Relaxed structures: In8Te3Se2S3

One point defect at a time was put into In8Te3Se2S3: Se vacancy (site 1 of 2); Te vacancy (site 1 of 3); In-on-Te antisite (site 1 of 3). The perfect cell has 48 atoms. Its lattice was held, and the atoms relaxed.

In8Te3Se2S3 (Cm), relaxed in r2SCAN:
{"group": "Cm", "cell": {"a": 7.205, "b": 4.16, "c": 28.271, "beta": 94.87}, "sites": [["In", "2a", 0, 0.5, 0.5027], ["In", "2a", 0.0002, 0, 0.0001], ["In", "2a", 0.1235, 0, 0.368], ["In", "2a", 0.1265, 0.5, 0.8796], ["In", "2a", 0.2477, 0, 0.7442], ["In", "2a", 0.2511, 0.5, 0.2517], ["In", "2a", 0.3722, 0.5, 0.6183], ["In", "2a", 0.3787, 0, 0.1351], ["S", "2a", 0.0612, 0, 0.1829], ["S", "2a", 0.182, 0, 0.5518], ["S", "2a", 0.4416, 0, 0.3195], ["Se", "2a", 0.0634, 0.5, 0.6916], ["Se", "2a", 0.3137, 0, 0.9404], ["Te", "2a", 0.189, 0.5, 0.0669], ["Te", "2a", 0.3117, 0.5, 0.4353], ["Te", "2a", 0.4375, 0.5, 0.812]]}

In8Te3Se2S3 (Cm), relaxed in PBEsol:
{"group": "Cm", "cell": {"a": 7.179, "b": 4.145, "c": 27.194, "beta": 95.05}, "sites": [["In", "2a", 0.0001, 0, 0.0017], ["In", "2a", 0.0012, 0.5, 0.5038], ["In", "2a", 0.1226, 0, 0.3655], ["In", "2a", 0.1257, 0.5, 0.8789], ["In", "2a", 0.2479, 0, 0.7403], ["In", "2a", 0.2503, 0.5, 0.2526], ["In", "2a", 0.3731, 0.5, 0.6169], ["In", "2a", 0.3789, 0, 0.1402], ["S", "2a", 0.0634, 0, 0.1926], ["S", "2a", 0.1853, 0, 0.5562], ["S", "2a", 0.4387, 0, 0.3138], ["Se", "2a", 0.0625, 0.5, 0.6832], ["Se", "2a", 0.3125, 0, 0.94], ["Te", "2a", 0.1887, 0.5, 0.0687], ["Te", "2a", 0.3119, 0.5, 0.4347], ["Te", "2a", 0.4371, 0.5, 0.8109]]}

A neutral Se vacancy (site 1 of 2) in In8Te3Se2S3 (Cm), 48-atom cell, relaxed in r2SCAN:
47
Lattice="0 7.205 0 6.2397 3.6025 0 -2.0799 -1.2008 -28.1687" pbc="T T T"
In 2.075 6.001 -28.162
Te -0.009 -0.004 -26.328
Te 2.072 3.597 -26.328
Te 4.153 7.201 -26.32
In -0.007 4.799 -24.349
In 4.153 4.8 -24.33
In 2.074 8.401 -24.33
S -0.006 2.436 -22.951
S 4.187 9.585 -22.951
S 2.04 5.981 -22.95
In 2.043 3.616 -21.058
In -0.007 7.166 -21.058
In 4.178 7.215 -21.057
S -0.003 4.801 -19.152
S 4.158 4.804 -19.093
S 2.079 8.404 -19.093
In -0.004 2.375 -17.74
In 4.135 2.411 -17.74
In 2.098 6.015 -17.741
Te 2.043 3.619 -15.904
Te -0.005 7.165 -15.904
Te 4.188 7.221 -15.903
In 2.075 1.201 -13.948
In 4.158 4.799 -13.948
In -0.014 4.795 -13.387
S -0.003 1.808 -12.543
S 3.644 2.696 -12.543
S 2.584 6.295 -12.545
In 4.359 7.32 -10.677
In 1.904 3.734 -10.644
In 0.026 6.987 -10.644
Se 4.172 4.83 -8.978
Se 2.109 8.403 -8.978
In 0.046 2.877 -7.795
In 4.594 9.408 -7.795
In 1.806 5.846 -7.633
Te -0.023 0.029 -5.069
Te 2.094 3.568 -5.069
Te 4.117 7.18 -5.108
In -0.017 4.793 -3.507
In 4.141 4.811 -3.44
In 2.077 8.386 -3.44
Se -0.018 2.415 -1.624
Se 2.069 5.998 -1.623
Se 4.163 9.585 -1.624
In 2.071 3.597 0.001
In 6.23 3.597 0.001

A neutral Se vacancy (site 1 of 2) in In8Te3Se2S3 (Cm), 48-atom cell, relaxed in PBEsol:
47
Lattice="0 7.1786 0 6.2169 3.5893 0 -2.0723 -1.1964 -27.0887" pbc="T T T"
Te -0.008 -0.002 -25.252
Te 2.066 3.583 -25.252
Te 4.137 7.174 -25.243
In -0.005 4.783 -23.329
In 4.143 4.787 -23.313
In 2.072 8.373 -23.313
S -0.005 2.414 -21.9
S 2.058 5.974 -21.903
S 4.16 9.556 -21.9
In 2.051 3.598 -20.22
In -0.003 7.156 -20.22
In 4.159 7.187 -20.215
S 2.074 1.198 -18.52
S -0.002 4.785 -18.545
S 4.147 4.787 -18.52
In -0.001 2.363 -17.109
In 4.118 2.407 -17.109
In 2.095 5.995 -17.109
Te 2.025 3.611 -15.285
Te -0.005 7.127 -15.285
Te 4.185 7.202 -15.29
In 2.069 1.198 -13.395
In 4.144 4.782 -13.395
In -0.006 4.782 -12.894
S -0.001 1.856 -11.987
S 3.679 2.661 -11.987
S 2.53 6.247 -11.992
In 1.862 3.719 -10.206
In 0.007 6.931 -10.206
In 4.363 7.305 -10.23
Se 4.15 4.799 -8.61
Se 2.086 8.373 -8.61
In 0.02 2.846 -7.459
In 4.548 9.362 -7.459
In 1.741 5.791 -7.394
Te 4.094 7.149 -5.065
Te -0.009 0.051 -5.05
Te 2.112 3.555 -5.05
In -0.004 4.783 -3.463
In 4.138 4.79 -3.355
In 2.072 8.367 -3.355
Se -0.005 2.409 -1.615
Se 2.058 5.974 -1.612
Se 4.156 9.559 -1.615
In 2.069 3.586 -0.014
In 6.213 3.588 -0.014
In 4.142 7.177 -0.01

A neutral Te vacancy (site 1 of 3) in In8Te3Se2S3 (Cm), 48-atom cell, relaxed in r2SCAN:
47
Lattice="0 7.205 0 6.2397 3.6025 0 -2.0799 -1.2008 -28.1687" pbc="T T T"
In 0.045 2.345 -28.048
In 2.048 6.08 -28.048
In -0.796 -0.454 -26.695
Te 2.298 3.564 -26.362
Te 4.23 7.421 -26.362
In 1.949 1.131 -24.396
In -1.473 1.494 -24.333
In 0.553 5.191 -24.333
S 3.925 2.271 -22.775
S 0.227 3.169 -22.518
S 2.853 5.825 -22.518
In 0.084 0.054 -21.33
In 2.423 3.573 -21.195
In 4.301 7.525 -21.195
S 2.283 1.324 -19.567
S 4.048 4.59 -19.413
S -0.246 4.822 -19.413
In -0.058 2.364 -17.969
In 2.013 5.981 -17.969
In 4.113 2.38 -17.905
Te 1.997 3.546 -15.962
Te 4.064 7.17 -15.962
Te -0.143 -0.077 -15.919
In 1.991 1.155 -14.119
In 4.053 4.739 -14.098
In -0.114 4.751 -14.098
S -0.107 2.33 -12.724
S 4.022 2.328 -12.679
S 1.96 5.955 -12.724
In -0.124 -0.066 -10.789
In 1.957 3.531 -10.793
In 4.031 7.143 -10.793
Se 1.943 1.127 -8.671
Se -0.163 4.737 -8.653
Se 4.016 4.704 -8.653
In -0.153 2.32 -7.188
In 4.005 2.318 -7.167
In 1.928 5.921 -7.188
Te -0.171 -0.093 -5.258
Te 1.902 3.511 -5.271
Te 3.987 7.105 -5.271
In 1.906 1.106 -3.31
In -0.146 4.696 -3.326
In 3.989 4.739 -3.326
Se 3.982 2.304 -1.905
Se 1.93 5.833 -1.859
Se 6.012 5.968 -1.859

A neutral Te vacancy (site 1 of 3) in In8Te3Se2S3 (Cm), 48-atom cell, relaxed in PBEsol:
47
Lattice="0 7.1786 0 6.2169 3.5893 0 -2.0723 -1.1964 -27.0887" pbc="T T T"
In -0.021 2.348 -26.964
In 2.018 5.994 -26.964
In -0.712 -0.406 -25.666
Te 2.257 3.473 -25.353
Te 4.131 7.405 -25.353
In 1.81 1.051 -23.405
In -1.691 1.438 -23.431
In 0.395 5.004 -23.431
S 3.848 2.227 -21.878
S 0.091 2.95 -21.706
S 2.595 5.791 -21.706
In -0.022 -0.007 -20.59
In 2.272 3.555 -20.331
In 4.21 7.376 -20.331
S 2.217 1.285 -18.702
S 4.09 4.678 -18.659
S -0.125 4.8 -18.659
In -0.02 2.371 -17.27
In 2.039 5.984 -17.27
In 4.149 2.401 -17.197
Te -0.057 -0.028 -15.315
Te 2.026 3.571 -15.35
Te 4.101 7.156 -15.35
In 2.034 1.18 -13.473
In -0.063 4.758 -13.469
In 4.084 4.754 -13.469
S -0.068 2.329 -12.035
S 4.085 2.364 -12.014
S 1.979 5.964 -12.035
In -0.085 -0.043 -10.378
In 1.989 3.551 -10.381
In 4.065 7.134 -10.381
Se 1.982 1.15 -8.55
Se -0.107 4.749 -8.532
Se 4.054 4.72 -8.532
In -0.104 2.336 -6.998
In 4.03 2.332 -6.985
In 1.966 5.929 -6.998
Te -0.13 -0.07 -5.124
Te 1.941 3.52 -5.134
Te 4.014 7.108 -5.134
In 1.933 1.121 -3.207
In -0.125 4.701 -3.204
In 4.004 4.728 -3.204
Se 3.969 2.297 -1.775
Se 1.951 5.845 -1.74
Se 6.033 5.954 -1.74

A neutral In-on-Te antisite (site 1 of 3) in In8Te3Se2S3 (Cm), 48-atom cell, relaxed in r2SCAN:
48
Lattice="0 7.205 0 6.2397 3.6025 0 -2.0799 -1.2008 -28.1687" pbc="T T T"
In -2.01 -1.161 -28.047
In 0 2.335 -28.042
In 2.022 6.038 -28.042
Te 2.088 3.598 -26.153
Te 4.16 7.215 -26.153
In 0.006 0.003 -26.073
In 2.027 1.17 -24.303
In 4.216 4.783 -24.322
In 0.011 4.862 -24.322
S 3.758 2.17 -22.606
S 0.013 2.885 -22.595
S 2.505 5.774 -22.595
In -0.005 -0.003 -21.331
In 2.095 3.604 -21.09
In 4.169 7.217 -21.09
S 2.179 1.258 -19.498
S -0.017 4.725 -19.496
S 4.084 4.827 -19.496
In -0.002 2.387 -17.958
In 4.173 2.409 -17.953
In 2.067 6.01 -17.958
Te -0.009 -0.005 -15.999
Te 2.075 3.598 -16.023
Te 4.153 7.203 -16.023
In 2.077 1.199 -14.138
In -0.007 4.794 -14.135
In 4.148 4.802 -14.135
S -0.007 2.382 -12.776
S 4.16 2.402 -12.777
S 2.059 6.008 -12.776
In -0.008 -0.005 -10.784
In 2.077 3.598 -10.774
In 4.154 7.205 -10.774
Se 2.081 1.201 -8.645
Se -0.006 4.796 -8.648
Se 4.151 4.802 -8.648
In -0.007 2.402 -7.152
In 2.077 5.998 -7.152
In 4.16 2.402 -7.149
Te -0.004 -0.002 -5.282
Te 2.079 3.607 -5.279
Te 4.163 7.202 -5.279
In 0 4.806 -3.316
In 4.162 4.802 -3.316
In 2.08 1.201 -3.247
Se 4.326 2.498 -1.651
Se 2.082 5.818 -1.65
Se 6.08 6.099 -1.65

A neutral In-on-Te antisite (site 1 of 3) in In8Te3Se2S3 (Cm), 48-atom cell, relaxed in PBEsol:
48
Lattice="0 7.1786 0 6.2169 3.5893 0 -2.0723 -1.1964 -27.0887" pbc="T T T"
In -2.024 -1.168 -27.002
In -0.003 2.342 -26.997
In 2.027 6.005 -26.997
Te 2.076 3.582 -25.184
Te 4.14 7.186 -25.184
In 0.003 0.002 -25.133
In 1.995 1.152 -23.312
In 4.221 4.75 -23.322
In 0.008 4.87 -23.322
S 3.833 2.213 -21.759
S -0.004 2.748 -21.753
S 2.378 5.801 -21.753
In -0.005 -0.003 -20.438
In 2.072 3.587 -20.234
In 4.142 7.18 -20.234
S 2.109 1.218 -18.637
S -0.002 4.742 -18.637
S 4.105 4.806 -18.637
In -0.001 2.372 -17.207
In 4.162 2.403 -17.209
In 2.054 5.991 -17.207
Te -0.005 -0.003 -15.308
Te 2.072 3.591 -15.336
Te 4.146 7.177 -15.336
In 2.076 1.198 -13.451
In -0.001 4.779 -13.445
In 4.138 4.789 -13.445
S -0.001 2.371 -12.006
S 4.163 2.404 -12.011
S 2.053 5.993 -12.006
In -0.001 0 -10.384
In 2.073 3.588 -10.392
In 4.144 7.18 -10.392
Se 2.073 1.197 -8.589
Se -0.002 4.792 -8.587
Se 4.15 4.781 -8.587
In -0.004 2.397 -7.03
In 4.15 2.396 -7.023
In 2.074 5.977 -7.03
Te 0.004 0.003 -5.179
Te 2.07 3.586 -5.181
Te 4.141 7.178 -5.181
In 0 4.789 -3.28
In 4.147 4.784 -3.28
In 2.074 1.197 -3.186
Se -0.124 2.47 -1.651
Se 2.077 5.836 -1.651
Se 4.278 2.47 -1.649
